Monoclinic Ag2Cr2SiS6 from first principles

The starting structure is a calculated one from the Alexandria database (agm004583151).

Method
We optimised the atoms and lattice with plane-wave r2SCAN in our DFT code, keeping the symmetry. We then ran the hybrid HSE06 (VASP) on the result. For comparison we relaxed it with PBEsol (our DFT code).

Computing times, on virtual CPUs of a shared AMD EPYC server
Method | k-points | One run
r2SCAN (our DFT code) | 5×5×4 | 2.3 min on 1 CPU
r2SCAN (VASP) | 5×5×4 | not given
PBEsol (our DFT code) | 5×5×4 | 78 s on 1 CPU
r2SCAN+rVV10 (our DFT code) | 5×5×4 | 74 s on 1 CPU
MS1 (VASP) | 5×5×4 | not given
HSE12 (our DFT code) | 3×3×2 | 84 s on 2 CPUs
HSE06 (VASP) | 3×3×2 | not given
PBEsol+DMFT (w2dynamics) | 6×6×6 | not given
One run is the wall time to compute the 11-atom cell from scratch, at fixed geometry with those k-points, plus any analysis of its bands, orbitals and charges, which differs between methods. DMFT's k-points and times are for primitive cells, which can have fewer atoms, and one run covers its bands and all the iterations of its loop.

The formation energy's elemental references include the S8 molecule. Bulk Ag2Cr2SiS6 was computed with parallel spins. At its relaxed geometry under PBEsol, the lower of two antiparallel starts ends about 65 meV per magnetic atom lower, so the moment, gap and stability given are not the ground state's.

Structure
The crystal is monoclinic (C2/m). Its primitive cell in POSCAR format:
Ag2Cr2SiS6
1.0
2.9973 -5.1853 0.1059
2.9973 5.1853 0.1059
-1.0633 0 7.0979
Si S Cr Ag
1 6 2 2
Direct
0 0 0.5
0.3411 0.3411 0.6808
0.6589 0.6589 0.3192
0.9752 0.2989 0.3225
0.0248 0.7011 0.6775
0.7011 0.0248 0.6775
0.2989 0.9752 0.3225
0.6623 0.3377 0.5
0.3377 0.6623 0.5
0.8474 0.1526 0
0.1526 0.8474 0

Properties
Band gap (eV): r2SCAN gives 0.99, HSE06 gives 1.79, PBEsol gives 0.00
Formation energy (eV/atom): r2SCAN gives −0.730, PBEsol gives −0.533
Spin moment per atom (μB): r2SCAN gives 0.55, HSE06 gives 0.55, PBEsol gives 0.55
Volume per atom (Å³): r2SCAN gives 20.16, PBEsol gives 19.49
Harmonic-mean electron mass (m_e): r2SCAN gives 0.525

In r2SCAN the valence edge is mainly S p. Dynamical mean-field theory (PBEsol+DMFT in w2dynamics; U = 4.5 eV and J = 0.7 eV on Cr d; a static U of 3 eV on S p) describes the paramagnet at 600 K. Such results depend on U and J, and a gap is typically 0.6 eV off. The paramagnet is an insulator, whose states are 47% Cr d just below the gap and 62% just above. It has a gap of about 1.3 eV and unscreened d moments of up to 3.1 μB.

Stability
At 0 K, PBEsol finds almost no stiffness against one strain.